BaCuSn (P-6m2)

BaCuSn was derived from BaAuSn (P-6m2) by replacing Au by Cu.

How was it computed?
The geometry is from r2SCAN (our DFT code, 500 eV cutoff) under symmetry constraints. Values from PBEsol (our DFT code) follow a separate relaxation.

Computing times, on virtual CPUs of a shared AMD EPYC server
Method | k-points | One run
r2SCAN (our DFT code) | 10×10×9 | 47 s on 1 CPU
PBEsol (our DFT code) | 10×10×9 | 31 s on 1 CPU
MS2 (VASP) | 10×10×9 | not given
MVS (VASP) | 10×10×9 | not given
HSE06 (our DFT code) | 8×8×7 | 43 s on 4 CPUs
One run is the wall time to compute the 3-atom cell from scratch, at fixed geometry with those k-points, plus any analysis of its bands, orbitals and charges, which differs between methods.

The cell's proportions changed by 27% as it relaxed. The plasma energy is the unscreened one, from the bands' slopes on the Fermi surface, which was sampled on a fine grid of its own, and not on the k-mesh. It is not the plasmon's energy, which is shifted by transitions between bands. Among metals that have been measured, Drude fits to optical data mostly come within 10% of such values for simple and noble metals. They are up to about 40% lower for transition metals and their compounds, and lower still for strongly correlated ones. The mean over directions is a root mean square, and can be far from the value in any one direction: here the values in the basal plane and along c differ by a factor of up to 3.6. The product ρλ of resistivity and mean free path follows from the Fermi surface alone, which was sampled on a fine grid of its own, and not on the k-mesh. It assumes one mean free path λ for all electrons, and gives neither ρ nor λ by itself. The smaller it is, the less resistivity a thin film's or wire's surfaces add. As a guide to real films it is rough: among metals that have been measured, fits to resistivity against thickness match it for some, and are larger for most, at times tenfold. The mean over directions is a harmonic one, and can be far from the value in any one direction: here the values in the basal plane and along c differ by a factor of up to 6.4.

Where are the atoms?
{"space_group": "P-6m2 (No. 187)", "abc_angstrom": [4.498, 4.498, 5.169], "angles": [90, 90, 120], "sites": [["Sn", "1f", 0.6667, 0.3333, 0.5], ["Ba", "1a", 0, 0, 0], ["Cu", "1d", 0.3333, 0.6667, 0.5]]}

What is known of its stability?
At 0 K, PBEsol finds no imaginary vibration in a supercell of 96 atoms.

What does the calculation predict?
Formation energy (eV/atom): r2SCAN gives −0.440, PBEsol gives −0.383
Volume per atom (Å³): r2SCAN gives 30.19, PBEsol gives 28.93
Drude plasma energy (mean over directions), in eV: r2SCAN gives 4.14, PBEsol gives 4.08
Resistivity times mean free path, ρλ (mean over directions), in 10⁻¹⁶ Ω m²: r2SCAN gives 18.7, PBEsol gives 17.5

It has no band gap in r2SCAN, and the states at the Fermi level are mainly Sn p. It has none in HSE06 either.